Monoclinic InGa2Se2S from first principles

The starting structure is that of GaSe (R3m), with 1/3 of the Se replaced by S and 1/3 of the Ga replaced by In in one ordered arrangement.

The geometry is from PBE+D3(BJ) (VASP, 450 eV cutoff) under symmetry constraints. Single-point runs followed with the hybrid PBE0@PBE (GPAW). Values from the machine-learned potential PET-OMAD-S+D3(BJ) follow a separate relaxation.

Computing times, on virtual CPUs of a shared server
Method | k-points | One run
PBE+D3(BJ) (VASP) | 7×7×7 | not given
r2SCAN+rVV10 (VASP) | 7×7×7 | not given
PBE0@PBE (GPAW) | 4×4×4 | 19 min on 8 CPUs
PET-OMAD-S+D3(BJ) | n/a | under 1 s on 1 CPU
One run is the wall time to compute the 12-atom cell from scratch, at fixed geometry with those k-points, plus any analysis of its bands, orbitals and charges, which differs between methods.

The formation energy's elemental references include the S8 molecule.

The crystal is monoclinic (Cm). Its primitive cell in extended XYZ format, in Å:
12
Lattice="0 -3.798 0 -8.1011 1.899 -0.1339 -1.2739 1.899 -9.8107" pbc="T T T"
S -6.206 -1.899 -2.591
S -3.15 -1.899 -4.953
Ga -6.913 -1.899 -0.353
Ga -1.635 -1.899 -3.163
Ga -7.283 0 -3.554
Ga -2.523 1.899 -9.679
Se -2.636 0 -1.919
Se -6.106 0 -5.732
Se -6.8 1.899 -9.364
Se -3.635 0 -8.514
In -2.181 0 -6.299
In -7.559 1.899 -6.824

At 0 K, PET-OMAD-S+D3(BJ) finds no imaginary vibration in a supercell of 24 atoms.

Band gap (eV): PBE+D3(BJ) gives 0.79, PBE0@PBE gives 2.13
Formation energy (eV/atom): PBE+D3(BJ) gives −0.565, PET-OMAD-S+D3(BJ) gives −0.540
Volume per atom (Å³): PBE+D3(BJ) gives 25.10, PET-OMAD-S+D3(BJ) gives 23.51
Bulk modulus (GPa): PET-OMAD-S+D3(BJ) gives 37
Harmonic-mean electron mass (m_e): PBE+D3(BJ) gives 0.120

In PBE+D3(BJ) the gap is direct; the valence edge is mainly Se p and S p.